Relaxed structures: Sn2SSe

One point defect at a time was put into Sn2SSe: S vacancy; Sn vacancy (next to 6 Se). The perfect cell has 32 atoms. Its lattice was held, and the atoms relaxed.

A neutral S vacancy in Sn2SSe (R-3m), 32-atom cell, relaxed in PBEsol:
{"group": "R3m", "cell": {"a": 8.268, "c": 40.451}, "sites": [["S", "3a", 0, 0, 0.6329], ["S", "9b", 0.0026, 0.5013, 0.3722], ["S", "9b", 0.0048, 0.5024, 0.6253], ["Se", "3a", 0, 0, 0.117], ["Se", "3a", 0, 0, 0.8764], ["Se", "9b", 0.0009, 0.5005, 0.1223], ["Se", "9b", 0.0021, 0.501, 0.8757], ["Sn", "3a", 0, 0, 0.0009], ["Sn", "3a", 0, 0, 0.2546], ["Sn", "3a", 0, 0, 0.5012], ["Sn", "3a", 0, 0, 0.7474], ["Sn", "9b", 0.0021, 0.5011, 0.0027], ["Sn", "9b", 0.1685, 0.3369, 0.588], ["Sn", "9b", 0.1694, 0.3388, 0.8334], ["Sn", "9b", 0.1742, 0.3483, 0.0791]]}

A neutral Sn vacancy (next to 6 Se) in Sn2SSe (R-3m), 32-atom cell, relaxed in PBEsol:
{"group": "R-3m", "cell": {"a": 8.268, "c": 40.451}, "sites": [["S", "6c", 0, 0, 0.1265], ["S", "18h", 0.0064, 0.5032, 0.1273], ["Se", "6c", 0, 0, 0.3765], ["Se", "18h", 0.0052, 0.5026, 0.3772], ["Sn", "3b", 0, 0, 0.5], ["Sn", "6c", 0, 0, 0.249], ["Sn", "9d", 0, 0.5, 0.5], ["Sn", "9e", 0, 0.5, 0], ["Sn", "18h", 0.0021, 0.5011, 0.7525]]}
